Relaxed structures: Pd2Au2Cu

Films of Pd2Au2Cu with (110) faces were cut to different thicknesses. Each has the bulk's composition, and bare surfaces. Indices refer to the conventional cell of the ordered crystal (C2/m). On the tetragonal axes of the simpler crystal in which Pd and Au aren't told apart, (110) is of the type {112}. The in-plane lattice was held at the bulk's, and all atoms relaxed.

The (110) surface of Pd2Au2Cu (C2/m), 3.5 Å film, relaxed in r2SCAN:
10
Lattice="8.9363 -0.0012 0 -0.0284 4.8334 0 0 0 16.1641" pbc="T T F"
Pd 3.052 0.424 6.633
Pd 0.349 1.261 6.856
Cu 6.844 1.968 7.425
Au 3.887 2.844 7.669
Au 1.268 3.682 7.922
Au 7.612 4.42 8.242
Au 5.021 0.424 8.495
Cu 2.064 1.3 8.739
Pd 8.559 2.007 9.308
Pd 5.856 2.845 9.531

The (110) surface of Pd2Au2Cu (C2/m), 3.5 Å film, relaxed in PBEsol:
10
Lattice="8.8386 0 0 -0.0274 4.7925 0 0 0 16.1641" pbc="T T F"
Pd 3.016 0.424 6.637
Pd 0.365 1.243 6.878
Cu 6.742 1.959 7.4
Au 3.865 2.822 7.647
Au 1.262 3.643 7.927
Au 7.522 4.392 8.237
Au 4.947 0.42 8.517
Cu 2.069 1.283 8.764
Pd 8.446 1.999 9.286
Pd 5.796 2.818 9.527

The (110) surface of Pd2Au2Cu (C2/m), 7.1 Å film, relaxed in r2SCAN:
20
Lattice="8.9363 -0.0012 0 -0.0284 4.8334 0 0 0 19.6937" pbc="T T F"
Pd 3.018 0.487 6.728
Pd 0.373 1.158 7.013
Au 4.106 2.86 7.448
Cu 6.745 1.967 7.473
Au 1.308 3.524 7.784
Au 7.524 4.351 8.154
Au 4.985 0.436 8.577
Cu 2.182 1.258 9.019
Pd 8.452 2.027 9.4
Pd 5.798 2.852 9.746
Pd 3.082 3.686 9.948
Pd 0.428 4.511 10.293
Cu 6.726 0.447 10.675
Au 3.924 1.269 11.116
Au 1.355 2.187 11.539
Au 7.572 3.015 11.909
Au 4.774 3.678 12.246
Cu 2.135 4.571 12.221
Pd 8.535 0.547 12.681
Pd 5.89 1.218 12.965

The (110) surface of Pd2Au2Cu (C2/m), 7.1 Å film, relaxed in PBEsol:
20
Lattice="8.8386 0 0 -0.0274 4.7925 0 0 0 19.6937" pbc="T T F"
Pd 2.982 0.485 6.725
Pd 0.38 1.154 7.032
Cu 6.668 1.958 7.465
Au 4.048 2.84 7.465
Au 1.294 3.504 7.807
Au 7.443 4.326 8.172
Au 4.916 0.438 8.582
Cu 2.172 1.248 9.021
Pd 8.358 2.014 9.399
Pd 5.731 2.834 9.735
Pd 3.052 3.65 9.959
Pd 0.426 4.47 10.295
Cu 6.639 0.444 10.673
Au 3.895 1.253 11.111
Au 1.341 2.158 11.521
Au 7.49 2.98 11.887
Au 4.735 3.644 12.228
Cu 2.115 4.526 12.229
Pd 8.431 0.538 12.662
Pd 5.829 1.207 12.969

The (110) surface of Pd2Au2Cu (C2/m), 10.6 Å film, relaxed in r2SCAN:
30
Lattice="8.9363 -0.0012 0 -0.0284 4.8334 0 0 0 23.2232" pbc="T T F"
Pd 3.032 0.451 6.69
Pd 0.402 1.172 6.956
Cu 6.766 1.964 7.41
Au 4.072 2.836 7.437
Au 1.305 3.54 7.816
Au 7.562 4.363 8.152
Au 5.006 0.425 8.539
Cu 2.19 1.232 8.985
Pd 8.457 1.991 9.357
Pd 5.802 2.863 9.66
Pd 3.076 3.699 9.976
Pd 0.428 4.48 10.377
Cu 6.708 0.472 10.745
Au 4.004 1.256 11.054
Au 1.348 2.058 11.427
Au 7.532 2.916 11.796
Au 4.876 3.718 12.169
Cu 2.172 4.502 12.478
Pd 8.452 0.494 12.846
Pd 5.805 1.275 13.248
Pd 3.078 2.111 13.563
Pd 0.423 2.983 13.866
Cu 6.69 3.742 14.238
Au 3.874 4.549 14.684
Au 1.318 0.611 15.071
Au 7.575 1.434 15.407
Au 4.808 2.138 15.786
Cu 2.114 3.01 15.813
Pd 8.478 3.802 16.267
Pd 5.848 4.523 16.534

The (110) surface of Pd2Au2Cu (C2/m), 10.6 Å film, relaxed in PBEsol:
30
Lattice="8.8386 0 0 -0.0274 4.7925 0 0 0 23.2232" pbc="T T F"
Pd 2.994 0.461 6.704
Pd 0.401 1.174 6.986
Cu 6.685 1.963 7.42
Au 4.018 2.825 7.467
Au 1.29 3.526 7.842
Au 7.476 4.344 8.18
Au 4.936 0.434 8.559
Cu 2.173 1.231 9.001
Pd 8.363 1.989 9.366
Pd 5.735 2.849 9.671
Pd 3.041 3.669 9.988
Pd 0.421 4.449 10.381
Cu 6.634 0.469 10.745
Au 3.962 1.249 11.06
Au 1.33 2.046 11.43
Au 7.454 2.888 11.794
Au 4.822 3.685 12.163
Cu 2.15 4.464 12.479
Pd 8.363 0.485 12.842
Pd 5.742 1.264 13.235
Pd 3.049 2.085 13.552
Pd 0.42 2.945 13.858
Cu 6.611 3.702 14.222
Au 3.847 4.5 14.665
Au 1.308 0.589 15.043
Au 7.494 1.408 15.382
Au 4.766 2.108 15.756
Cu 2.099 2.971 15.803
Pd 8.382 3.76 16.237
Pd 5.79 4.472 16.519

The (110) surface of Pd2Au2Cu (C2/m), 14.1 Å film, relaxed in r2SCAN:
40
Lattice="8.9363 -0.0012 0 -0.0284 4.8334 0 0 0 26.7527" pbc="T T F"
Pd 3.023 0.465 6.701
Pd 0.384 1.163 6.952
Cu 6.755 1.953 7.401
Au 4.086 2.839 7.43
Au 1.305 3.528 7.786
Au 7.556 4.347 8.137
Au 5.004 0.42 8.539
Cu 2.175 1.237 8.987
Pd 8.454 1.987 9.347
Pd 5.806 2.85 9.662
Pd 3.064 3.691 9.955
Pd 0.427 4.475 10.35
Cu 6.715 0.454 10.716
Au 3.974 1.248 11.042
Au 1.336 2.06 11.438
Au 7.552 2.907 11.804
Au 4.883 3.711 12.136
Cu 2.169 4.484 12.465
Pd 8.459 0.464 12.826
Pd 5.808 1.283 13.179
Pd 3.072 2.127 13.574
Pd 0.422 2.947 13.926
Cu 6.683 3.76 14.288
Au 3.969 4.533 14.617
Au 1.328 0.504 14.949
Au 7.544 1.351 15.315
Au 4.906 2.162 15.711
Cu 2.165 2.957 16.037
Pd 8.425 3.769 16.403
Pd 5.788 4.553 16.798
Pd 3.074 0.561 17.09
Pd 0.426 1.424 17.406
Cu 6.705 2.174 17.766
Au 3.876 2.991 18.214
Au 1.297 3.897 18.616
Au 7.547 4.716 18.966
Au 4.795 0.571 19.323
Cu 2.126 1.458 19.351
Pd 8.497 2.248 19.801
Pd 5.857 2.946 20.052

The (110) surface of Pd2Au2Cu (C2/m), 14.1 Å film, relaxed in PBEsol:
40
Lattice="8.8386 0 0 -0.0274 4.7925 0 0 0 26.7527" pbc="T T F"
Pd 2.984 0.482 6.723
Pd 0.383 1.17 6.991
Cu 6.674 1.96 7.422
Au 4.029 2.837 7.471
Au 1.288 3.52 7.821
Au 7.468 4.336 8.176
Au 4.934 0.437 8.568
Cu 2.159 1.241 9.01
Pd 8.361 1.992 9.366
Pd 5.738 2.845 9.682
Pd 3.03 3.668 9.979
Pd 0.42 4.451 10.364
Cu 6.638 0.462 10.729
Au 3.935 1.247 11.059
Au 1.318 2.054 11.448
Au 7.471 2.888 11.81
Au 4.828 3.684 12.143
Cu 2.147 4.454 12.473
Pd 8.368 0.464 12.829
Pd 5.745 1.278 13.183
Pd 3.039 2.105 13.569
Pd 0.415 2.919 13.924
Cu 6.61 3.721 14.28
Au 3.928 4.491 14.609
Au 1.312 0.495 14.943
Au 7.466 1.329 15.305
Au 4.849 2.136 15.694
Cu 2.145 2.921 16.024
Pd 8.337 3.724 16.389
Pd 5.726 4.508 16.774
Pd 3.045 0.538 17.071
Pd 0.423 1.391 17.387
Cu 6.624 2.142 17.743
Au 3.85 2.946 18.184
Au 1.288 3.839 18.577
Au 7.468 4.655 18.932
Au 4.755 0.546 19.282
Cu 2.109 1.423 19.331
Pd 8.401 2.213 19.762
Pd 5.799 2.901 20.03
